Computed properties of Cu2C2N2SeO (P3m1)

Cu2C2N2SeO was modelled from CuCNS (P63mc) by making a 2 + 2 superlattice of S and Se (0001) planes, then replacing S by O.

How was it computed?
VASP relaxed the cell in r2SCAN, with PBE PAW potentials (C, N, O, Cu, Se), a 520 eV cutoff, Gaussian smearing of 0.02 eV. That geometry also served for the hybrid HSE06 (VASP). A copy was also relaxed with PBEsol (VASP).

Computing times, on virtual CPUs of a shared Intel Xeon server
Method | k-points | One run
r2SCAN (VASP) | 7×7×1 | not given
PBEsol (VASP) | 7×7×1 | not given
MS2 (GPAW) | 7×7×1 | 32 min on 6 CPUs
r2SCAN50 (VASP) | 4×4×1 | not given
HSE06 (VASP) | 4×4×1 | not given
One run is the wall time to compute the 16-atom cell from scratch, at fixed geometry with those k-points, plus any analysis of its bands, orbitals and charges, which differs between methods.

A machine-learned potential finds that this structure, once disturbed, distorts and gains at least 77 meV per atom. The formation energy's elemental references include diamond-cubic C. Optical values are for the mean permittivity over polarisations, from direct transitions, broadened by 0.1 eV or more, and lack excitons, local fields and phonons. They have a k-mesh of their own (10×10×2), which can leave them a few per cent off. In tests on transparent crystals, the index at 589 nm was typically 11% too high in PBEsol and 6% too high in r2SCAN.

What does the calculation predict?
Property | r2SCAN | HSE06 | PBEsol
Band gap (eV) | 0.00 | 0.81 | 0.00
Formation energy (eV/atom) | 0.070 | n/a | 0.142
Volume per atom (Å³) | 17.08 | n/a | 16.92
Reflectance at 589 nm (%) | 14.4 | n/a | 16.6

It has no band gap in r2SCAN. r2SCAN50 typically makes a semiconductor's gap 2.2 eV too wide. The hybrid r2SCAN50 in the program VASP disagrees on the band gap, giving 3.55 eV.

What is known of its stability?
In r2SCAN it is unstable against its elements.

Where are the atoms?
The crystal is trigonal (P3m1). Its primitive cell in extended XYZ format, in Å:
16
Lattice="3.8109 0 0 -1.9055 3.3004 0 0 0 21.7291" pbc="T T T"
C 0 2.2 2.778
C 0 2.2 14.211
C 1.905 1.1 8.49
C 1.905 1.1 19.382
N 0 2.2 1.609
N 0 2.2 13.04
N 1.905 1.1 7.322
N 1.905 1.1 18.212
Se 0 2.2 4.594
Se 1.905 1.1 10.308
O 0 2.2 15.466
O 1.905 1.1 20.638
Cu 0 2.2 21.519
Cu 0 2.2 11.156
Cu 1.905 1.1 5.46
Cu 1.905 1.1 16.384